Relaxed structures: SbVN2Cl2

Biaxial strain was applied to a sheet of SbVN2Cl2 in its plane. Positive strain is tensile. Only the atoms relaxed in the strained cells.

A sheet of SbVN2Cl2, relaxed in PBEsol (GPAW):
6
Lattice="3.4829 0 0 -1.7415 3.0163 0 0 0 19.2551" pbc="T T F"
Cl 1.741 1.005 6.539
Sb 0 0 8.483
N 0 2.011 9.177
N 0 0 10.729
V 0 2.011 11.098
Cl 1.741 1.005 12.735

A sheet of SbVN2Cl2, -1.6% biaxial strain in its plane, relaxed in PBEsol (GPAW):
6
Lattice="3.4269 0 0 -1.7134 2.9678 0 0 0 19.2551" pbc="T T F"
Cl 1.713 0.989 6.467
Sb 0 0 8.431
N 0 1.979 9.178
N 0 0 10.764
V 0 1.979 11.129
Cl 1.713 0.989 12.793

A sheet of SbVN2Cl2, -0.8% biaxial strain in its plane, relaxed in PBEsol (GPAW):
6
Lattice="3.4547 0 0 -1.7274 2.9919 0 0 0 19.2551" pbc="T T F"
Cl 1.727 0.997 6.507
Sb 0 0 8.461
N 0 1.995 9.176
N 0 0 10.743
V 0 1.995 11.112
Cl 1.727 0.997 12.763

A sheet of SbVN2Cl2, +0.8% biaxial strain in its plane, relaxed in PBEsol (GPAW):
6
Lattice="3.5105 0 0 -1.7552 3.0401 0 0 0 19.2551" pbc="T T F"
Cl 1.755 1.013 6.567
Sb 0 0 8.501
N 0 2.027 9.181
N 0 0 10.72
V 0 2.027 11.085
Cl 1.755 1.013 12.708

A sheet of SbVN2Cl2, +1.6% biaxial strain in its plane, relaxed in PBEsol (GPAW):
6
Lattice="3.5383 0 0 -1.7692 3.0643 0 0 0 19.2551" pbc="T T F"
Cl 1.769 1.021 6.593
Sb 0 0 8.517
N 0 2.043 9.188
N 0 0 10.711
V 0 2.043 11.071
Cl 1.769 1.021 12.681
